Relaxed structures: SrAu5

In SrAu5, every Sr atom was replaced by Rb or Ba. Each began in the structure of SrAu5, and the atoms and the lattice relaxed within its symmetry.

SrAu5 (P6/mmm), relaxed in r2SCAN+D3(BJ) (VASP):
{"group": "P6/mmm", "cell": {"a": 5.61, "c": 4.614}, "sites": [["Au", "2c", "1/3", "2/3", 0], ["Au", "3g", 0, 0.5, 0.5], ["Sr", "1a", 0, 0, 0]]}

SrAu5 (P6/mmm), relaxed in PBEsol (SIESTA):
{"group": "P6/mmm", "cell": {"a": 5.619, "c": 4.571}, "sites": [["Au", "2c", "1/3", "2/3", 0], ["Au", "3g", 0, 0.5, 0.5], ["Sr", "1a", 0, 0, 0]]}

RbAu5 (P6/mmm), relaxed in r2SCAN+D3(BJ) (VASP):
{"group": "P6/mmm", "cell": {"a": 5.789, "c": 4.462}, "sites": [["Au", "2c", "1/3", "2/3", 0], ["Au", "3g", 0, 0.5, 0.5], ["Rb", "1a", 0, 0, 0]]}

BaAu5 (P6/mmm), relaxed in PBE (VASP):
{"group": "P6/mmm", "cell": {"a": 5.906, "c": 4.536}, "sites": [["Au", "2c", "1/3", "2/3", 0], ["Au", "3g", 0, 0.5, 0.5], ["Ba", "1a", 0, 0, 0]]}

BaAu5 (P6/mmm), relaxed in r2SCAN+D3(BJ) (VASP):
{"group": "P6/mmm", "cell": {"a": 5.811, "c": 4.491}, "sites": [["Au", "2c", "1/3", "2/3", 0], ["Au", "3g", 0, 0.5, 0.5], ["Ba", "1a", 0, 0, 0]]}
